Crystal record: La2CuVS6 (Fm-3m)

This crystal was built from La2CuTiO6 (Fm-3m; itself made from La2CoTiO6 by substitution) by replacing O by S, then replacing Ti by V.

GPAW relaxed the cell in PBEsol, with GPAW's PBE PAW data sets, plane waves to 550 eV, Gaussian smearing of 0.1 eV. A copy was also relaxed with the machine-learned potential SevenNet-0.

Computing times, on virtual CPUs of a shared server
Method | k-points | One run
PBEsol (GPAW) | 6×6×6 | 2.5 min on 6 CPUs
SevenNet-0 | n/a | under 1 s on 1 CPU
One run is the wall time to compute the 10-atom cell from scratch, at fixed geometry with those k-points, plus any analysis of its bands, orbitals and charges, which differs between methods.

A machine-learned potential finds that this structure, once disturbed, distorts and gains at least 198 meV per atom. The density of states is a broadened average over interpolated bands, and can be 20% or more from the value at the Fermi level itself. The formation energy's elemental references include the S8 molecule. The spins were started parallel, and another order may lie lower.

Cubic, Fm-3m (No. 225), with a = 9.172 Å
S 24e (0, 0, 0.250)
V 4a (0, 0, 0)
Cu 4b (0, 0, 1/2)
La 8c (1/4, 1/4, 1/4)

Property | PBEsol | SevenNet-0
Formation energy (eV/atom) | −1.203 | −1.189
Spin moment per atom (μB) | 0.07 | n/a
Volume per atom (Å³) | 19.29 | 19.62
Bulk modulus (GPa) | n/a | 86
Density of states at E_F (states/eV per atom) | 0.55 | n/a

It has no band gap in PBEsol, and the states at the Fermi level are mainly V d and S p.

At 0 K, SevenNet-0 finds it unstable, with imaginary vibration at the zone centre (down to 132i cm⁻¹).